Monoclinic Sn2BiScSe2S3 from first principles

This crystal was built from Sn2BiSbSe5 (Cm; itself made from Ge2Sb2Te5 by substitution) by replacing 60% of the Se by S in an ordered pattern, then replacing Sb by Sc.

Method
GPAW relaxed the cell in PBEsol, with GPAW's PBE PAW data sets, plane waves to 550 eV, Gaussian smearing of 0.02 eV. That geometry also served for the hybrid HSE06 (VASP). A copy was also relaxed with the machine-learned potential PET-OMat-S.

Computing times, on virtual CPUs of a shared Intel Xeon server
Method | k-points | One run
PBEsol (GPAW) | 5×5×4 | 4.1 min on 4 CPUs
HSE06 (VASP) | 3×3×2 | not given
PET-OMat-S | n/a | under 1 s on 1 CPU
One run is the wall time to compute the 9-atom cell from scratch, at fixed geometry with those k-points, plus any analysis of its bands, orbitals and charges, which differs between methods.

Spin-orbit coupling is left out of the properties listed below, though the crystal holds Bi. The formation energy's elemental references include the S8 molecule. Optical values are for the mean permittivity over polarisations, from direct transitions, broadened by 0.1 eV or more, and lack excitons, local fields and phonons. They have a k-mesh of their own (8×8×6), which can leave them a few per cent off. For HSE06 they come from the transitions of PBEsol, all moved by the difference between the direct gaps, which can jump by a few tenths of an eV where that gap changes its k-point or its bands. The onset of absorption is not the band gap. In tests on known crystals, it was typically 23% too low in PBEsol and 8% too low in r2SCAN, but 9% too high with the hybrid HSE06.

Properties
Method | Band gap (eV) | Formation energy (eV/atom) | Volume per atom (Å³) | Onset of strong absorption (10 per μm), in eV
PBEsol | 0.36 | −0.777 | 25.43 | 1.06
HSE06 | 0.66 | n/a | n/a | 1.27
PET-OMat-S | n/a | −0.750 | 27.38 | n/a

In PBEsol the gap is indirect.

Stability
At 0 K, PET-OMat-S finds a vibration that is very soft or unstable.

Structure
data_Sn2BiScSe2S3
_symmetry_space_group_name_H-M 'Cm'
_symmetry_Int_Tables_number 8
_cell_length_a 12.71
_cell_length_b 5.649
_cell_length_c 8.958
_cell_angle_alpha 90
_cell_angle_beta 134.62
_cell_angle_gamma 90
loop_
_atom_site_label
_atom_site_fract_x
_atom_site_fract_y
_atom_site_fract_z
Se1 0.8062 0 0.2022
S1 0.4008 0 0.5835
S2 0.0319 0 0.0312
S3 0.5685 0 0.373
Se2 0.2055 0 0.833
Sn1 0.4963 0 0.9907
Sn2 0.1031 0 0.3858
Sc1 0.3089 0 0.2246
Bi1 0.6788 0 0.776